Relaxed structures: CsCr5Se8

In CsCr5Se8 at 0.5 GPa, every Se atom was replaced by S or Te. Each began in the structure of CsCr5Se8, and the atoms and the lattice relaxed at 0.5 GPa within its symmetry.

CsCr5S8 (C2/m), at 0.5 GPa, spin-polarized, relaxed in r2SCAN (VASP):
{"group": "C2/m", "cell": {"a": 18.036, "b": 3.509, "c": 8.816, "beta": 104.88}, "sites": [["Cr", "2d", 0, 0.5, 0.5], ["Cr", "4i", 0.1598, 0, 0.4784], ["Cr", "4i", 0.2049, 0, 0.835], ["Cs", "2a", 0, 0, 0], ["S", "4i", 0.0767, 0, 0.6486], ["S", "4i", 0.088, 0.5, 0.3364], ["S", "4i", 0.1728, 0.5, 0.9859], ["S", "4i", 0.2387, 0.5, 0.6574]]}

CsCr5S8 (C2/m), at 0.5 GPa, spin-polarized, relaxed in PBEsol (VASP):
{"group": "C2/m", "cell": {"a": 17.735, "b": 3.459, "c": 8.611, "beta": 104.65}, "sites": [["Cr", "2d", 0, 0.5, 0.5], ["Cr", "4i", 0.1599, 0, 0.4781], ["Cr", "4i", 0.204, 0, 0.8345], ["Cs", "2a", 0, 0, 0], ["S", "4i", 0.0761, 0, 0.6509], ["S", "4i", 0.0886, 0.5, 0.3352], ["S", "4i", 0.1726, 0.5, 0.9879], ["S", "4i", 0.2387, 0.5, 0.6583]]}

CsCr5Te8 (C2/m), at 0.5 GPa, spin-polarized, relaxed in r2SCAN (VASP):
{"group": "C2/m", "cell": {"a": 20.546, "b": 4.008, "c": 9.767, "beta": 104.31}, "sites": [["Cr", "2d", 0, 0.5, 0.5], ["Cr", "4i", 0.16, 0, 0.4854], ["Cr", "4i", 0.2042, 0, 0.8313], ["Cs", "2a", 0, 0, 0], ["Te", "4i", 0.0738, 0, 0.6568], ["Te", "4i", 0.089, 0.5, 0.3326], ["Te", "4i", 0.1715, 0.5, 0.9912], ["Te", "4i", 0.2393, 0.5, 0.6578]]}

CsCr5Te8 (C2/m), at 0.5 GPa, spin-polarized, relaxed in PBEsol (VASP):
{"group": "C2/m", "cell": {"a": 20.086, "b": 3.934, "c": 9.44, "beta": 103.89}, "sites": [["Cr", "2d", 0, 0.5, 0.5], ["Cr", "4i", 0.1597, 0, 0.4881], ["Cr", "4i", 0.2037, 0, 0.8303], ["Cs", "2a", 0, 0, 0], ["Te", "4i", 0.0724, 0, 0.6632], ["Te", "4i", 0.0903, 0.5, 0.3309], ["Te", "4i", 0.1707, 0.5, 0.9939], ["Te", "4i", 0.2399, 0.5, 0.659]]}
